Relaxed structures: CdSiP2

Films of CdSiP2 with (11-20) faces were cut to different thicknesses. Each has the bulk's composition, and bare surfaces. Indices refer to the conventional cell of the ordered crystal (R3m). The in-plane lattice was held at the bulk's, and all atoms relaxed.

The (11-20) surface of CdSiP2 (R3m), 3.9 Å film, relaxed in PBEsol (Quantum ESPRESSO):
8
Lattice="6.8949 0.0033 0 -2.2148 6.3909 0 0 0 14.9526" pbc="T T F"
P 3.775 2.384 5.986
P -1.006 5.36 6.727
Si 5.458 3.188 7.077
Cd 3.41 0.259 7.247
Cd 2.303 3.454 7.705
Si 4.351 6.384 7.876
P 0.101 2.165 8.226
P 2.668 5.58 8.967

The (11-20) surface of CdSiP2 (R3m), 5.9 Å film, relaxed in PBEsol (Quantum ESPRESSO):
12
Lattice="6.8949 0.0033 0 -2.2148 6.3909 0 0 0 16.9053" pbc="T T F"
P 3.705 2.567 6.06
P -1.161 5.453 6.565
Cd 3.333 0.208 6.769
Si 5.438 3.3 7.134
P 0.101 2.186 8.453
Cd 2.647 3.015 8.453
P 2.606 5.519 8.453
Si 4.715 6.19 8.453
Si 5.438 3.3 9.771
Cd 3.333 0.208 10.137
P -1.161 5.453 10.34
P 3.705 2.567 10.845

The (11-20) surface of CdSiP2 (R3m), 7.8 Å film, relaxed in PBEsol (Quantum ESPRESSO):
16
Lattice="6.8949 0.0033 0 -2.2148 6.3909 0 0 0 18.8579" pbc="T T F"
P 3.753 2.541 5.858
P -1.156 5.487 6.708
Cd 3.383 0.281 6.883
Si 5.403 3.289 7.006
Cd 2.518 3.103 8.116
P 0.001 2.273 8.429
Si 4.617 6.252 8.504
P 2.542 5.547 8.588
P 3.649 2.351 10.27
Si 5.724 3.057 10.353
P -1.107 5.469 10.429
Cd 1.41 6.299 10.742
Si 6.511 0.094 11.852
Cd 2.276 3.477 11.975
P -0.048 2.292 12.15
P 2.646 5.736 13
